CdSbSe3 (C2/m)

This crystal was derived from CdSbTe3 (C2/m; itself made from ZnPS3 by substitution) by replacing Te by Se.

How was it computed?
GPAW relaxed the cell in PBE+D3(BJ), with GPAW's PBE PAW data sets, plane waves to 550 eV, Gaussian smearing of 0.1 eV, D3(BJ) dispersion. That geometry also served for r2SCAN+rVV10 (VASP) and revPBE+D3(BJ) (VASP).

Computing times, on virtual CPUs of a shared server
Method | k-points | One run
PBE+D3(BJ) (GPAW) | 5×5×4 | 3.4 min on 4 CPUs
revPBE+D3(BJ) (VASP) | 5×5×4 | not given
r2SCAN+rVV10 (VASP) | 5×5×4 | not given
One run is the wall time to compute the 10-atom cell from scratch, at fixed geometry with those k-points, plus any analysis of its bands, orbitals and charges, which differs between methods.

What does the calculation predict?
Band gap (eV): PBE+D3(BJ) gives 0.44, r2SCAN+rVV10 gives 0.82, revPBE+D3(BJ) gives 0.52
Formation energy (eV/atom): PBE+D3(BJ) gives −0.179
Volume per atom (Å³): PBE+D3(BJ) gives 27.03
Harmonic-mean electron mass (m_e): PBE+D3(BJ) gives 0.111, revPBE+D3(BJ) gives 0.119
Harmonic-mean hole mass (m_e): revPBE+D3(BJ) gives 0.30

In PBE+D3(BJ) the gap is indirect; the valence edge is mainly Se p; the conduction edge is mainly Se p, Cd s and Se s.

Where are the atoms?
data_CdSbSe3
_symmetry_space_group_name_H-M 'C2/m'
_symmetry_Int_Tables_number 12
_cell_length_a 6.75
_cell_length_b 11.706
_cell_length_c 7.208
_cell_angle_alpha 90
_cell_angle_beta 108.33
_cell_angle_gamma 90
loop_
_atom_site_label
_atom_site_fract_x
_atom_site_fract_y
_atom_site_fract_z
Cd1 0 0.3313 0
Sb1 0.0731 0 0.2053
Se1 0.277 0.1823 0.272
Se2 0.269 0 0.7254

Cd has 6 Se at 2.83 to 2.88 Å.